Ti2WP2 (P4/mbm)

This crystal was derived from Ti2WB2 (P4/mbm) by replacing B by P.

How was it computed?
Our DFT code relaxed the cell in PBEsol, with our DFT code's soft PAW datasets, plane waves to 420 eV, Gaussian smearing of 0.1 eV. A copy was also relaxed with the hybrid HSE06 (our DFT code) and the machine-learned potential PET-MAD-S 1.6.

Computing times, on virtual CPUs of a shared AMD EPYC server
Method | k-points | One run
PBEsol (our DFT code) | 5×5×10 | 26 s on 1 CPU
r2SCAN (our DFT code) | 5×5×10 | 32 s on 1 CPU
HSE06 (our DFT code) | 5×5×10 | 49 s on 6 CPUs
HSE12s (our DFT code) | 5×5×10 | 1.9 min on 4 CPUs
PET-MAD-S 1.6 | n/a | under 1 s on 1 CPU
PBEsol+DMFT (w2dynamics) | 10×6×6 | not given
One run is the wall time to compute the 10-atom cell from scratch, at fixed geometry with those k-points, plus any analysis of its bands, orbitals and charges, which differs between methods. DMFT's k-points and times are for primitive cells, which can have fewer atoms, and one run covers its bands and all the iterations of its loop.

The formation energy's elemental references include orthorhombic P. HSE06 tends to make a metal's bands too wide and its moments too large, so a GGA is often nearer to measurement. The density of states is a broadened average over interpolated bands, and can be 20% or more from the value at the Fermi level itself.

Where are the atoms?
The crystal is tetragonal (P4/mbm). Its primitive cell in POSCAR format:
Ti2WP2
1.0
6.3631 0 0
0 6.3631 0
0 0 3.3994
P Ti W
4 4 2
Direct
0.3612 0.8612 0.5
0.6388 0.1388 0.5
0.1388 0.3612 0.5
0.8612 0.6388 0.5
0.1605 0.6605 0
0.8395 0.3395 0
0.3395 0.1605 0
0.6605 0.8395 0
0 0 0.5
0.5 0.5 0.5

What is known of its stability?
At 0 K, PBEsol finds no imaginary vibration at the zone centre.

What does the calculation predict?
Property | PBEsol | HSE06 | PET-MAD-S 1.6
Formation energy (eV/atom) | −0.975 | −0.959 | −0.957
Volume per atom (Å³) | 13.76 | 13.85 | 13.99
Bulk modulus (GPa) | 199 | 202 | 168
Density of states at E_F (states/eV per atom) | 0.57 | 0.37 | n/a
Shear modulus (GPa) | 113 | 121 | 81
Debye temperature from elasticity (K) | 511 | 528 | 436

It has no band gap in PBEsol, and the states at the Fermi level are mainly Ti d and W d. It has none in HSE06 or HSE12s either. VdW-DF2 in the program VASP disagrees on the formation energy, giving −0.605 eV/atom. Dynamical mean-field theory (PBEsol+DMFT in w2dynamics; U = 3.7 eV and J = 0.57 eV on Ti d; a static U of 2 eV on P p) describes the paramagnet at 600 K. Such results depend on U and J, and some true Mott insulators stay metals. The paramagnet is a Fermi liquid. It has a mass enhancement of 1.1 and no large unscreened d moment.